Relaxed structures: TiFe4Au

In TiFe4Au, one Ti atom in 4 was replaced by Sc, Mn or W. All runs used one cell of 24 atoms, in which the atoms and the lattice relaxed.

TiFe4Au (F-43m), spin-polarized, relaxed in PBEsol (GPAW):
{"group": "F-43m", "cell": {"a": 6.706}, "sites": [["Au", "4d", 0.25, 0.25, 0.75], ["Fe", "16e", 0.125, 0.125, 0.375], ["Ti", "4a", 0, 0, 0]]}

Sc substituting for Ti in TiFe4Au (F-43m), 1 in 4, spin-polarized, relaxed in r2SCAN (VASP) (doubtful):
{"group": "P-43m", "cell": {"a": 6.879}, "sites": [["Au", "4e", 0.2499, 0.2499, 0.7501], ["Fe", "4e", 0.3743, 0.3743, 0.3743], ["Fe", "12i", 0.1277, 0.1277, 0.3764], ["Sc", "1a", 0, 0, 0], ["Ti", "3c", 0, 0.5, 0.5]]}

Sc substituting for Ti in TiFe4Au (F-43m), 1 in 4, spin-polarized, relaxed in PBEsol (GPAW):
{"group": "P-43m", "cell": {"a": 6.741}, "sites": [["Au", "4e", 0.2497, 0.2497, 0.7503], ["Fe", "4e", 0.376, 0.376, 0.376], ["Fe", "12i", 0.1276, 0.1276, 0.3781], ["Sc", "1a", 0, 0, 0], ["Ti", "3c", 0, 0.5, 0.5]]}

Mn substituting for Ti in TiFe4Au (F-43m), 1 in 4, spin-polarized, relaxed in r2SCAN (VASP) (doubtful):
{"group": "P-43m", "cell": {"a": 6.858}, "sites": [["Au", "4e", 0.2486, 0.2486, 0.7514], ["Fe", "4e", 0.3735, 0.3735, 0.3735], ["Fe", "12i", 0.126, 0.126, 0.374], ["Mn", "1a", 0, 0, 0], ["Ti", "3c", 0, 0.5, 0.5]]}

Mn substituting for Ti in TiFe4Au (F-43m), 1 in 4, spin-polarized, relaxed in PBEsol (GPAW) (doubtful):
{"group": "P-43m", "cell": {"a": 6.692}, "sites": [["Au", "4e", 0.2494, 0.2494, 0.7506], ["Fe", "4e", 0.3752, 0.3752, 0.3752], ["Fe", "12i", 0.1252, 0.1252, 0.3742], ["Mn", "1a", 0, 0, 0], ["Ti", "3c", 0, 0.5, 0.5]]}

W substituting for Ti in TiFe4Au (F-43m), 1 in 4, spin-polarized, relaxed in r2SCAN (VASP) (doubtful):
{"group": "P-43m", "cell": {"a": 6.837}, "sites": [["Au", "4e", 0.2511, 0.2511, 0.7489], ["Fe", "4e", 0.3721, 0.3721, 0.3721], ["Fe", "12i", 0.1246, 0.1246, 0.3721], ["Ti", "3c", 0, 0.5, 0.5], ["W", "1a", 0, 0, 0]]}

W substituting for Ti in TiFe4Au (F-43m), 1 in 4, spin-polarized, relaxed in PBEsol (GPAW) (doubtful):
{"group": "P-43m", "cell": {"a": 6.689}, "sites": [["Au", "4e", 0.2513, 0.2513, 0.7487], ["Fe", "4e", 0.3747, 0.3747, 0.3747], ["Fe", "12i", 0.1235, 0.1235, 0.3734], ["Ti", "3c", 0, 0.5, 0.5], ["W", "1a", 0, 0, 0]]}
